Relaxed structures: Ti2Ni2GeSi

In Ti2Ni2GeSi, one Ni atom in 8 (next to 1 Ge, 3 Si and 4 Ti) was replaced by Pt or Au. All runs used one cell of 24 atoms, in which the atoms and the lattice relaxed.

Pt substituting for Ni (next to 1 Ge, 3 Si and 4 Ti) in Ti2Ni2GeSi (R3m), 1 in 8, relaxed in r2SCAN:
{"group": "R3m", "cell": {"a": 7.953, "c": 19.497}, "sites": [["Ge", "3a", 0, 0, 0.2536], ["Ge", "9b", 0.0033, 0.5016, 0.2503], ["Ni", "3a", 0, 0, 0.627], ["Ni", "9b", 0.0001, 0.5, 0.6267], ["Ni", "9b", 0.0001, 0.5001, 0.1233], ["Pt", "3a", 0, 0, 0.1232], ["Si", "3a", 0, 0, 0.7489], ["Si", "9b", 0.1704, 0.3409, 0.0823], ["Ti", "3a", 0, 0, 0.4989], ["Ti", "3a", 0, 0, 0.9954], ["Ti", "9b", 0.0007, 0.5004, 0.0008], ["Ti", "9b", 0.0123, 0.5061, 0.5009]]}

Pt substituting for Ni (next to 1 Ge, 3 Si and 4 Ti) in Ti2Ni2GeSi (R3m), 1 in 8, relaxed in PBEsol:
{"group": "R3m", "cell": {"a": 7.916, "c": 19.408}, "sites": [["Ge", "3a", 0, 0, 0.7464], ["Ge", "9b", 0.1683, 0.3366, 0.0831], ["Ni", "3a", 0, 0, 0.3731], ["Ni", "9b", 0.1667, 0.3334, 0.2099], ["Ni", "9b", 0.1667, 0.3335, 0.7067], ["Pt", "3a", 0, 0, 0.8768], ["Si", "3a", 0, 0, 0.2511], ["Si", "9b", 0.0079, 0.504, 0.251], ["Ti", "3a", 0, 0, 0.0046], ["Ti", "3a", 0, 0, 0.501], ["Ti", "9b", 0.167, 0.3339, 0.3326], ["Ti", "9b", 0.1728, 0.3456, 0.8324]]}

Au substituting for Ni (next to 1 Ge, 3 Si and 4 Ti) in Ti2Ni2GeSi (R3m), 1 in 8, relaxed in r2SCAN:
{"group": "R3m", "cell": {"a": 7.97, "c": 19.533}, "sites": [["Au", "3a", 0, 0, 0.3766], ["Ge", "3a", 0, 0, 0.2447], ["Ge", "9b", 0.1686, 0.3372, 0.583], ["Ni", "3a", 0, 0, 0.8729], ["Ni", "9b", 0, 0.5, 0.3767], ["Ni", "9b", 0.167, 0.3339, 0.2066], ["Si", "3a", 0, 0, 0.7512], ["Si", "9b", 0.0134, 0.5067, 0.7517], ["Ti", "3a", 0, 0, 0.0005], ["Ti", "3a", 0, 0, 0.5066], ["Ti", "9b", 0.0008, 0.5004, 0.4994], ["Ti", "9b", 0.1755, 0.351, 0.3317]]}

Au substituting for Ni (next to 1 Ge, 3 Si and 4 Ti) in Ti2Ni2GeSi (R3m), 1 in 8, relaxed in PBEsol:
{"group": "R3m", "cell": {"a": 7.933, "c": 19.441}, "sites": [["Au", "3a", 0, 0, 0.6234], ["Ge", "3a", 0, 0, 0.7553], ["Ge", "9b", 0.0039, 0.5019, 0.7503], ["Ni", "3a", 0, 0, 0.127], ["Ni", "9b", 0.0006, 0.5003, 0.1266], ["Ni", "9b", 0.1667, 0.3334, 0.9567], ["Si", "3a", 0, 0, 0.2488], ["Si", "9b", 0.1735, 0.347, 0.5817], ["Ti", "3a", 0, 0, 0.4934], ["Ti", "3a", 0, 0, 0.9996], ["Ti", "9b", 0.0176, 0.5088, 0.0016], ["Ti", "9b", 0.1671, 0.3342, 0.8339]]}
